Tetragonal Hf4NbZn5 from first principles

The starting structure is a calculated one from the Alexandria database (agm006117807).

Method
Structure relaxed by r2SCAN in our DFT code. Also run on that structure: the hybrid HSE06 (our DFT code). Relaxed separately: PBEsol (our DFT code) and the machine-learned potential MACE-MPA-0.

Computing times, on virtual CPUs of a shared AMD EPYC server
Method | k-points | One run
r2SCAN (our DFT code) | 9×9×2 | 63 s on 1 CPU
r2SCAN (VASP) | 9×9×2 | not given
PBEsol (our DFT code) | 9×9×2 | 40 s on 1 CPU
r2SCAN+SOC (our DFT code) | 9×9×2 | 71 s on 2 CPUs
HSE06 (our DFT code) | 9×9×2 | 52 s on 6 CPUs
MACE-MPA-0 | n/a | under 1 s on 1 CPU
One run is the wall time to compute the 10-atom cell from scratch, at fixed geometry with those k-points, plus any analysis of its bands, orbitals and charges, which differs between methods.

HSE06 tends to make a metal's bands too wide and its moments too large, so a GGA is often nearer to measurement. The density of states is a broadened average over interpolated bands, and can be 20% or more from the value at the Fermi level itself.

Structure
data_Hf4NbZn5
_symmetry_space_group_name_H-M 'P4/mmm'
_symmetry_Int_Tables_number 123
_cell_length_a 3.323
_cell_length_b 3.323
_cell_length_c 15.678
_cell_angle_alpha 90
_cell_angle_beta 90
_cell_angle_gamma 90
loop_
_atom_site_label
_atom_site_fract_x
_atom_site_fract_y
_atom_site_fract_z
Zn1 0.5 0.5 0.5
Zn2 0.5 0.5 0.0928
Zn3 0.5 0.5 0.2946
Nb1 0 0 0
Hf1 0 0 0.1924
Hf2 0 0 0.3975

Stability
At 0 K, PBEsol finds it unstable against strain.

Properties
Property | r2SCAN | HSE06 | PBEsol | MACE-MPA-0
Formation energy (eV/atom) | −0.170 | n/a | −0.149 | −0.145
Volume per atom (Å³) | 17.32 | n/a | 16.96 | 17.53
Density of states at E_F (states/eV per atom) | 0.43 | 0.28 | 0.51 | n/a
Highest phonon at Γ (cm⁻¹) | n/a | n/a | 216 | 178

It has no band gap in r2SCAN, and the states at the Fermi level are mainly Hf d and Nb d. It has none in HSE06 either. With 12×12×3 k-points in place of 9×9×2, r2SCAN gives a density of states at E_F of 0.39 states/eV per atom.